Computed properties of CsAlSeS (Ama2)

This crystal was built from CsAlTe2 (Ama2) by replacing Te by S, then replacing 50% of the S by Se in an ordered pattern.

Method
r2SCAN: meta-GGA DFT (our DFT code), gave the structure
HSE06: hybrid DFT (our DFT code), at the r2SCAN geometry
PBEsol: plane-wave DFT (our DFT code), relaxed for itself
PET-OMAD-S: machine-learned potential, relaxed for itself

Computing times, on virtual CPUs of a shared AMD EPYC server
Method | k-points | One run
r2SCAN (our DFT code) | 4×4×4 | 58 s on 1 CPU
PBEsol (our DFT code) | 4×4×4 | 25 s on 1 CPU
r2SCAN+D4 (VASP) | 4×4×4 | not given
MVS (VASP) | 4×4×4 | not given
TPSSh (VASP) | 2×2×2 | not given
HSE06 (our DFT code) | 2×2×2 | 38 s on 1 CPU
PET-OMAD-S | n/a | under 1 s on 1 CPU
One run is the wall time to compute the 8-atom cell from scratch, at fixed geometry with those k-points, plus any analysis of its bands, orbitals and charges, which differs between methods.

The formation energy's elemental references include the S8 molecule.

Properties
Property | r2SCAN | HSE06 | PBEsol | PET-OMAD-S
Band gap (eV) | 3.52 | 3.95 | 3.01 | n/a
Formation energy (eV/atom) | −1.471 | n/a | −1.252 | −1.247
Volume per atom (Å³) | 36.51 | n/a | 35.02 | 34.83
Mean static permittivity | 6.7 | n/a | 7.5 | n/a
Bulk modulus (GPa) | n/a | n/a | 15 | 14
Harmonic-mean electron mass (m_e) | 0.367 | n/a | 0.337 | n/a

In r2SCAN the gap is indirect; the valence edge is mainly Se p and S p.

Stability
At 0 K, r2SCAN finds no imaginary vibration at the zone centre. Its r2SCAN energy of mixing from CsAlS2 and CsAlSe2 in the Ama2 structure is −8 meV/atom.

Structure
The crystal is orthorhombic (Ama2). Its primitive cell in POSCAR format:
CsAlSeS
1.0
5.9501 0 0
0 6.3973 3.8368
0 -6.3973 3.8368
Al Se S Cs
2 2 2 2
Direct
0 0.3657 0.3657
0.5 0.3657 0.3657
0.25 0.6361 0.414
0.75 0.414 0.6361
0.25 0.1125 0.2887
0.75 0.2887 0.1125
0.25 0.1797 0.8031
0.75 0.8031 0.1797